Orthorhombic In2GaTe3 from first principles

The starting structure is that of InTe (Fm-3m), with 1/3 of the In replaced by Ga in one ordered arrangement.

How was it computed?
VASP relaxed the cell in PBE, with PBE PAW potentials (Ga_d, In_d, Te), a 450 eV cutoff, Gaussian smearing of 0.1 eV. A copy was also relaxed with the machine-learned potential MACE-MPA-0.

Computing times, on virtual CPUs of a shared server
Method | k-points | One run
PBE (VASP) | 8×8×8 | 3.4 min on 1 CPU
r2SCAN (VASP) | 8×8×8 | 11 min on 2 CPUs
MACE-MPA-0 | n/a | under 1 s on 1 CPU
One run is the wall time to compute the 6-atom cell from scratch, at fixed geometry with those k-points, plus any analysis of its bands, orbitals and charges, which differs between methods.

The density of states is a broadened average over interpolated bands, and can be 20% or more from the value at the Fermi level itself.

What does the calculation predict?
Formation energy (eV/atom): PBE gives −0.262, MACE-MPA-0 gives −0.295
Volume per atom (Å³): PBE gives 29.49, MACE-MPA-0 gives 29.31
Bulk modulus (GPa): MACE-MPA-0 gives 40
Density of states at E_F (states/eV per atom): PBE gives 0.44
Shear modulus (GPa): MACE-MPA-0 gives 18
Debye temperature from elasticity (K): MACE-MPA-0 gives 180
Highest phonon at Γ (cm⁻¹): PBE gives 107, MACE-MPA-0 gives 102

It has no band gap in PBE, and the states at the Fermi level are mainly Te p and In s.

What is known of its stability?
At 0 K, PBE finds no imaginary vibration at the zone centre.

Where are the atoms?
The crystal is orthorhombic (Immm). Its primitive cell in JSON:
{"lattice_angstrom": [[-4.3584, 0.0, 0.0], [0.0, -6.2321, 0.0], [-2.1792, -3.1161, 6.5149]], "species": ["Ga", "In", "In", "Te", "Te", "Te"], "fractional": [[0.0, 0.0, 0.0], [0.3312, 0.3312, 0.3376], [0.6688, 0.6688, 0.6624], [0.0, 0.5, 0.0], [0.3372, 0.8372, 0.3255], [0.6628, 0.1628, 0.6745]]}